Relaxed structures: Zr4N3O

In Zr4N3O, every Zr atom was replaced by Ti or Hf. Each began in the structure of Zr4N3O, and the atoms and the lattice relaxed within its symmetry.

Zr4N3O (Cmmm), relaxed in LDA (VASP):
{"group": "Cmmm", "cell": {"a": 6.41, "b": 9.062, "c": 3.202}, "sites": [["N", "2d", 0, 0, 0.5], ["N", "4e", 0.25, 0.25, 0], ["O", "2c", 0, 0.5, 0.5], ["Zr", "4g", 0.2384, 0, 0], ["Zr", "4j", 0, 0.2435, 0.5]]}

Zr4N3O (Cmmm), relaxed in TM (VASP):
{"group": "Cmmm", "cell": {"a": 6.484, "b": 9.172, "c": 3.243}, "sites": [["N", "2d", 0, 0, 0.5], ["N", "4e", 0.25, 0.25, 0], ["O", "2c", 0, 0.5, 0.5], ["Zr", "4g", 0.2364, 0, 0], ["Zr", "4j", 0, 0.2424, 0.5]]}

Zr4N3O (Cmmm), relaxed in r2SCAN+SOC (our DFT code):
{"group": "Cmmm", "cell": {"a": 6.49, "b": 9.183, "c": 3.25}, "sites": [["N", "2d", 0, 0, 0.5], ["N", "4e", 0.25, 0.25, 0], ["O", "2c", 0, 0.5, 0.5], ["Zr", "4g", 0.2345, 0, 0], ["Zr", "4j", 0, 0.2414, 0.5]]}

Zr4N3O (Cmmm), relaxed in HSE03+SOC (our DFT code):
{"group": "Cmmm", "cell": {"a": 6.44, "b": 9.143, "c": 3.243}, "sites": [["N", "2d", 0, 0, 0.5], ["N", "4e", 0.25, 0.25, 0], ["O", "2c", 0, 0.5, 0.5], ["Zr", "4g", 0.2341, 0, 0], ["Zr", "4j", 0, 0.2415, 0.5]]}

Zr4N3O (Cmmm), relaxed in AM05 (SIESTA):
{"group": "Cmmm", "cell": {"a": 6.453, "b": 9.124, "c": 3.226}, "sites": [["N", "2d", 0, 0, 0.5], ["N", "4e", 0.25, 0.25, 0], ["O", "2c", 0, 0.5, 0.5], ["Zr", "4g", 0.2369, 0, 0], ["Zr", "4j", 0, 0.2428, 0.5]]}

Ti4N3O (Cmmm), relaxed in LDA (VASP):
{"group": "Cmmm", "cell": {"a": 5.919, "b": 8.389, "c": 2.961}, "sites": [["N", "2d", 0, 0, 0.5], ["N", "4e", 0.25, 0.25, 0], ["O", "2c", 0, 0.5, 0.5], ["Ti", "4g", 0.2334, 0, 0], ["Ti", "4j", 0, 0.2397, 0.5]]}

Ti4N3O (Cmmm), relaxed in TM (VASP):
{"group": "Cmmm", "cell": {"a": 6.013, "b": 8.526, "c": 3.007}, "sites": [["N", "2d", 0, 0, 0.5], ["N", "4e", 0.25, 0.25, 0], ["O", "2c", 0, 0.5, 0.5], ["Ti", "4g", 0.2323, 0, 0], ["Ti", "4j", 0, 0.2388, 0.5]]}

Ti4N3O (Cmmm), relaxed in r2SCAN+SOC (our DFT code):
{"group": "Cmmm", "cell": {"a": 6.001, "b": 8.511, "c": 3.002}, "sites": [["N", "2d", 0, 0, 0.5], ["N", "4e", 0.25, 0.25, 0], ["O", "2c", 0, 0.5, 0.5], ["Ti", "4g", 0.2317, 0, 0], ["Ti", "4j", 0, 0.2382, 0.5]]}

Ti4N3O (Cmmm), relaxed in HSE03+SOC (our DFT code):
{"group": "Cmmm", "cell": {"a": 5.969, "b": 8.468, "c": 2.991}, "sites": [["N", "2d", 0, 0, 0.5], ["N", "4e", 0.25, 0.25, 0], ["O", "2c", 0, 0.5, 0.5], ["Ti", "4g", 0.2303, 0, 0], ["Ti", "4j", 0, 0.2375, 0.5]]}

Ti4N3O (Cmmm), relaxed in AM05 (SIESTA):
{"group": "Cmmm", "cell": {"a": 5.975, "b": 8.467, "c": 2.988}, "sites": [["N", "2d", 0, 0, 0.5], ["N", "4e", 0.25, 0.25, 0], ["O", "2c", 0, 0.5, 0.5], ["Ti", "4g", 0.2324, 0, 0], ["Ti", "4j", 0, 0.2392, 0.5]]}

Hf4N3O (Cmmm), relaxed in PBEsol (our DFT code) (doubtful: two programs disagree under PBEsol):
{"group": "Cmmm", "cell": {"a": 6.371, "b": 9.018, "c": 3.189}, "sites": [["Hf", "4g", 0.2364, 0, 0], ["Hf", "4j", 0, 0.2423, 0.5], ["N", "2d", 0, 0, 0.5], ["N", "4e", 0.25, 0.25, 0], ["O", "2c", 0, 0.5, 0.5]]}

Hf4N3O (Cmmm), relaxed in LDA (VASP):
{"group": "Cmmm", "cell": {"a": 6.313, "b": 8.931, "c": 3.157}, "sites": [["Hf", "4g", 0.238, 0, 0], ["Hf", "4j", 0, 0.2432, 0.5], ["N", "2d", 0, 0, 0.5], ["N", "4e", 0.25, 0.25, 0], ["O", "2c", 0, 0.5, 0.5]]}

Hf4N3O (Cmmm), relaxed in r2SCAN+SOC (our DFT code):
{"group": "Cmmm", "cell": {"a": 6.394, "b": 9.066, "c": 3.215}, "sites": [["Hf", "4g", 0.2331, 0, 0], ["Hf", "4j", 0, 0.2406, 0.5], ["N", "2d", 0, 0, 0.5], ["N", "4e", 0.25, 0.25, 0], ["O", "2c", 0, 0.5, 0.5]]}

Hf4N3O (Cmmm), relaxed in HSE06 (our DFT code):
{"group": "Cmmm", "cell": {"a": 6.377, "b": 9.063, "c": 3.219}, "sites": [["Hf", "4g", 0.2329, 0, 0], ["Hf", "4j", 0, 0.2407, 0.5], ["N", "2d", 0, 0, 0.5], ["N", "4e", 0.25, 0.25, 0], ["O", "2c", 0, 0.5, 0.5]]}

Hf4N3O (Cmmm), relaxed in HSE03+SOC (our DFT code):
{"group": "Cmmm", "cell": {"a": 6.382, "b": 9.062, "c": 3.216}, "sites": [["Hf", "4g", 0.2332, 0, 0], ["Hf", "4j", 0, 0.2409, 0.5], ["N", "2d", 0, 0, 0.5], ["N", "4e", 0.25, 0.25, 0], ["O", "2c", 0, 0.5, 0.5]]}

Hf4N3O (Cmmm), relaxed in AM05 (SIESTA):
{"group": "Cmmm", "cell": {"a": 6.371, "b": 9.021, "c": 3.191}, "sites": [["Hf", "4g", 0.236, 0, 0], ["Hf", "4j", 0, 0.2422, 0.5], ["N", "2d", 0, 0, 0.5], ["N", "4e", 0.25, 0.25, 0], ["O", "2c", 0, 0.5, 0.5]]}

Ti4N3O (Cmmm), held on the lattice of Zr4N3O, relaxed in r2SCAN (our DFT code):
{"group": "Cmmm", "cell": {"a": 6.49, "b": 9.184, "c": 3.25}, "sites": [["N", "2d", 0, 0, 0.5], ["N", "4e", 0.25, 0.25, 0], ["O", "2c", 0, 0.5, 0.5], ["Ti", "4g", 0.2236, 0, 0], ["Ti", "4j", 0, 0.2314, 0.5]]}

Ti4N3O (Cmmm), held on the lattice of Zr4N3O, relaxed in PBEsol (our DFT code):
{"group": "Cmmm", "cell": {"a": 6.443, "b": 9.11, "c": 3.22}, "sites": [["N", "2d", 0, 0, 0.5], ["N", "4e", 0.25, 0.25, 0], ["O", "2c", 0, 0.5, 0.5], ["Ti", "4g", 0.2239, 0, 0], ["Ti", "4j", 0, 0.232, 0.5]]}

Ti4N3O (Cmmm), held on the lattice of Zr4N3O, relaxed in LDA (VASP):
{"group": "Cmmm", "cell": {"a": 6.409, "b": 9.062, "c": 3.202}, "sites": [["N", "2d", 0, 0, 0.5], ["N", "4e", 0.25, 0.25, 0], ["O", "2c", 0, 0.5, 0.5], ["Ti", "4g", 0.2246, 0, 0], ["Ti", "4j", 0, 0.2325, 0.5]]}

Ti4N3O (Cmmm), held on the lattice of Zr4N3O, relaxed in r2SCAN+SOC (our DFT code):
{"group": "Cmmm", "cell": {"a": 6.489, "b": 9.183, "c": 3.25}, "sites": [["N", "2d", 0, 0, 0.5], ["N", "4e", 0.25, 0.25, 0], ["O", "2c", 0, 0.5, 0.5], ["Ti", "4g", 0.2236, 0, 0], ["Ti", "4j", 0, 0.2314, 0.5]]}

Ti4N3O (Cmmm), held on the lattice of Zr4N3O, relaxed in HSE06 (our DFT code):
{"group": "Cmmm", "cell": {"a": 6.432, "b": 9.141, "c": 3.244}, "sites": [["N", "2d", 0, 0, 0.5], ["N", "4e", 0.25, 0.25, 0], ["O", "2c", 0, 0.5, 0.5], ["Ti", "4g", 0.2229, 0, 0], ["Ti", "4j", 0, 0.2281, 0.5]]}

Ti4N3O (Cmmm), held on the lattice of Zr4N3O, relaxed in HSE03+SOC (our DFT code):
{"group": "Cmmm", "cell": {"a": 6.44, "b": 9.143, "c": 3.243}, "sites": [["N", "2d", 0, 0, 0.5], ["N", "4e", 0.25, 0.25, 0], ["O", "2c", 0, 0.5, 0.5], ["Ti", "4g", 0.223, 0, 0], ["Ti", "4j", 0, 0.2288, 0.5]]}

Ti4N3O (Cmmm), held on the lattice of Zr4N3O, relaxed in AM05 (SIESTA):
{"group": "Cmmm", "cell": {"a": 6.454, "b": 9.124, "c": 3.225}, "sites": [["N", "2d", 0, 0, 0.5], ["N", "4e", 0.25, 0.25, 0], ["O", "2c", 0, 0.5, 0.5], ["Ti", "4g", 0.224, 0, 0], ["Ti", "4j", 0, 0.2322, 0.5]]}
